Relaxed structures: BaZrO3

In BaZrO3, one O atom in 24 (4-fold site) was replaced by Si or Ge. All runs used one cell of 40 atoms, in which the atoms and the lattice relaxed.

BaZrO3 (I4/mcm), relaxed in r2SCAN+D3(BJ)-ATM:
{"group": "I4/mcm", "cell": {"a": 5.933, "c": 8.397}, "sites": [["Ba", "4b", 0, 0.5, 0.25], ["O", "4a", 0, 0, 0.25], ["O", "8h", 0.2406, 0.2594, 0], ["Zr", "4c", 0, 0, 0]]}

Si substituting for O (4-fold site) in BaZrO3 (I4/mcm), 1 in 24, spin-polarized, relaxed in HSE06:
{"group": "Imm2", "cell": {"a": 8.658, "b": 16.788, "c": 8.411}, "sites": [["Ba", "4d", 0, 0.1237, 0.488], ["Ba", "4d", 0, 0.1335, 0.0225], ["Ba", "4d", 0, 0.3676, 0.5176], ["Ba", "4d", 0, 0.3709, 0.9911], ["O", "2a", 0, 0, 0.2193], ["O", "2b", 0, 0.5, 0.162], ["O", "2b", 0, 0.5, 0.7753], ["O", "4c", 0.1931, 0.5, 0.497], ["O", "4c", 0.2277, 0, 0.4906], ["O", "4d", 0, 0.2426, 0.7463], ["O", "4d", 0, 0.2434, 0.2611], ["O", "8e", 0.2181, 0.3745, 0.2542], ["O", "8e", 0.2421, 0.2515, 0.0024], ["O", "8e", 0.2484, 0.3738, 0.745], ["Si", "2a", 0, 0, 0.7706], ["Zr", "4c", 0.21, 0.5, 0.2583], ["Zr", "4c", 0.2454, 0.5, 0.7533], ["Zr", "8e", 0.248, 0.2535, 0.2537]]}

Si substituting for O (4-fold site) in BaZrO3 (I4/mcm), 1 in 24, spin-polarized, relaxed in PBEsol:
{"group": "Imm2", "cell": {"a": 8.589, "b": 16.763, "c": 8.382}, "sites": [["Ba", "4d", 0, 0.1233, 0.4891], ["Ba", "4d", 0, 0.1335, 0.0228], ["Ba", "4d", 0, 0.3674, 0.5179], ["Ba", "4d", 0, 0.3703, 0.9902], ["O", "2a", 0, 0, 0.2154], ["O", "2b", 0, 0.5, 0.1513], ["O", "2b", 0, 0.5, 0.778], ["O", "4c", 0.19, 0.5, 0.4979], ["O", "4c", 0.2225, 0, 0.492], ["O", "4d", 0, 0.2417, 0.7444], ["O", "4d", 0, 0.2429, 0.2641], ["O", "8e", 0.2157, 0.3748, 0.2544], ["O", "8e", 0.2395, 0.2515, 0.0028], ["O", "8e", 0.2483, 0.3738, 0.745], ["Si", "2a", 0, 0, 0.7722], ["Zr", "4c", 0.2085, 0.5, 0.2577], ["Zr", "4c", 0.2462, 0.5, 0.753], ["Zr", "8e", 0.248, 0.2536, 0.254]]}

Si substituting for O (4-fold site) in BaZrO3 (I4/mcm), 1 in 24, spin-polarized, relaxed in r2SCAN:
{"group": "Imm2", "cell": {"a": 8.669, "b": 16.851, "c": 8.439}, "sites": [["Ba", "4d", 0, 0.124, 0.4883], ["Ba", "4d", 0, 0.1335, 0.0219], ["Ba", "4d", 0, 0.3676, 0.5174], ["Ba", "4d", 0, 0.3709, 0.9908], ["O", "2a", 0, 0, 0.219], ["O", "2b", 0, 0.5, 0.1605], ["O", "2b", 0, 0.5, 0.7754], ["O", "4c", 0.1929, 0.5, 0.4976], ["O", "4c", 0.2276, 0, 0.491], ["O", "4d", 0, 0.2424, 0.7464], ["O", "4d", 0, 0.2438, 0.261], ["O", "8e", 0.2184, 0.3746, 0.2545], ["O", "8e", 0.2423, 0.2517, 0.0024], ["O", "8e", 0.2485, 0.3738, 0.7451], ["Si", "2a", 0, 0, 0.7701], ["Zr", "4c", 0.21, 0.5, 0.2584], ["Zr", "4c", 0.2458, 0.5, 0.7533], ["Zr", "8e", 0.2481, 0.2535, 0.2536]]}

Si substituting for O (4-fold site) in BaZrO3 (I4/mcm), 1 in 24, spin-polarized, relaxed in r2SCAN+D3(BJ)-ATM:
{"group": "Imm2", "cell": {"a": 8.646, "b": 16.824, "c": 8.418}, "sites": [["Ba", "4d", 0, 0.124, 0.4887], ["Ba", "4d", 0, 0.1334, 0.0215], ["Ba", "4d", 0, 0.3676, 0.5173], ["Ba", "4d", 0, 0.3707, 0.9905], ["O", "2a", 0, 0, 0.2184], ["O", "2b", 0, 0.5, 0.1589], ["O", "2b", 0, 0.5, 0.7759], ["O", "4c", 0.1929, 0.5, 0.4978], ["O", "4c", 0.2265, 0, 0.4916], ["O", "4d", 0, 0.2422, 0.7462], ["O", "4d", 0, 0.2438, 0.2613], ["O", "8e", 0.2182, 0.3746, 0.2546], ["O", "8e", 0.2421, 0.2517, 0.0025], ["O", "8e", 0.2484, 0.3738, 0.7453], ["Si", "2a", 0, 0, 0.7706], ["Zr", "4c", 0.21, 0.5, 0.258], ["Zr", "4c", 0.246, 0.5, 0.7532], ["Zr", "8e", 0.2481, 0.2535, 0.2536]]}

Ge substituting for O (4-fold site) in BaZrO3 (I4/mcm), 1 in 24, spin-polarized, relaxed in HSE06:
{"group": "Imm2", "cell": {"a": 8.669, "b": 16.788, "c": 8.414}, "sites": [["Ba", "4d", 0, 0.1237, 0.4869], ["Ba", "4d", 0, 0.1339, 0.0236], ["Ba", "4d", 0, 0.3674, 0.5179], ["Ba", "4d", 0, 0.3709, 0.9909], ["Ge", "2a", 0, 0, 0.7711], ["O", "2a", 0, 0, 0.2193], ["O", "2b", 0, 0.5, 0.1608], ["O", "2b", 0, 0.5, 0.7754], ["O", "4c", 0.1918, 0.5, 0.497], ["O", "4c", 0.2281, 0, 0.4902], ["O", "4d", 0, 0.2422, 0.7465], ["O", "4d", 0, 0.2432, 0.2612], ["O", "8e", 0.2166, 0.3745, 0.2543], ["O", "8e", 0.2421, 0.2516, 0.0024], ["O", "8e", 0.2484, 0.3738, 0.7448], ["Zr", "4c", 0.2087, 0.5, 0.2586], ["Zr", "4c", 0.2451, 0.5, 0.7533], ["Zr", "8e", 0.248, 0.2537, 0.2538]]}

Ge substituting for O (4-fold site) in BaZrO3 (I4/mcm), 1 in 24, spin-polarized, relaxed in PBEsol:
{"group": "Imm2", "cell": {"a": 8.598, "b": 16.762, "c": 8.385}, "sites": [["Ba", "4d", 0, 0.1233, 0.4882], ["Ba", "4d", 0, 0.134, 0.0239], ["Ba", "4d", 0, 0.3673, 0.5182], ["Ba", "4d", 0, 0.3703, 0.99], ["Ge", "2a", 0, 0, 0.7732], ["O", "2a", 0, 0, 0.2154], ["O", "2b", 0, 0.5, 0.1503], ["O", "2b", 0, 0.5, 0.7779], ["O", "4c", 0.1889, 0.5, 0.4978], ["O", "4c", 0.223, 0, 0.4916], ["O", "4d", 0, 0.2414, 0.7447], ["O", "4d", 0, 0.2427, 0.2642], ["O", "8e", 0.2144, 0.3747, 0.2544], ["O", "8e", 0.2397, 0.2515, 0.0028], ["O", "8e", 0.2484, 0.3738, 0.7448], ["Zr", "4c", 0.2073, 0.5, 0.2579], ["Zr", "4c", 0.2459, 0.5, 0.7529], ["Zr", "8e", 0.2481, 0.2537, 0.2541]]}

Ge substituting for O (4-fold site) in BaZrO3 (I4/mcm), 1 in 24, spin-polarized, relaxed in r2SCAN:
{"group": "Imm2", "cell": {"a": 8.679, "b": 16.851, "c": 8.442}, "sites": [["Ba", "4d", 0, 0.1241, 0.4875], ["Ba", "4d", 0, 0.1337, 0.0227], ["Ba", "4d", 0, 0.3675, 0.5177], ["Ba", "4d", 0, 0.3709, 0.9906], ["Ge", "2a", 0, 0, 0.7704], ["O", "2a", 0, 0, 0.219], ["O", "2b", 0, 0.5, 0.1596], ["O", "2b", 0, 0.5, 0.7754], ["O", "4c", 0.1919, 0.5, 0.4975], ["O", "4c", 0.2281, 0, 0.4907], ["O", "4d", 0, 0.2421, 0.7466], ["O", "4d", 0, 0.2436, 0.2611], ["O", "8e", 0.2173, 0.3746, 0.2546], ["O", "8e", 0.2424, 0.2517, 0.0024], ["O", "8e", 0.2485, 0.3737, 0.7449], ["Zr", "4c", 0.209, 0.5, 0.2587], ["Zr", "4c", 0.2456, 0.5, 0.7533], ["Zr", "8e", 0.2481, 0.2537, 0.2537]]}

Ge substituting for O (4-fold site) in BaZrO3 (I4/mcm), 1 in 24, spin-polarized, relaxed in r2SCAN+D3(BJ)-ATM:
{"group": "Imm2", "cell": {"a": 8.656, "b": 16.823, "c": 8.421}, "sites": [["Ba", "4d", 0, 0.124, 0.488], ["Ba", "4d", 0, 0.1337, 0.0224], ["Ba", "4d", 0, 0.3674, 0.5176], ["Ba", "4d", 0, 0.3707, 0.9903], ["Ge", "2a", 0, 0, 0.7713], ["O", "2a", 0, 0, 0.2184], ["O", "2b", 0, 0.5, 0.1579], ["O", "2b", 0, 0.5, 0.776], ["O", "4c", 0.1917, 0.5, 0.4977], ["O", "4c", 0.227, 0, 0.4912], ["O", "4d", 0, 0.2419, 0.7464], ["O", "4d", 0, 0.2436, 0.2614], ["O", "8e", 0.2171, 0.3746, 0.2546], ["O", "8e", 0.2422, 0.2517, 0.0025], ["O", "8e", 0.2485, 0.3737, 0.7451], ["Zr", "4c", 0.2088, 0.5, 0.2582], ["Zr", "4c", 0.2457, 0.5, 0.7531], ["Zr", "8e", 0.2481, 0.2536, 0.2537]]}
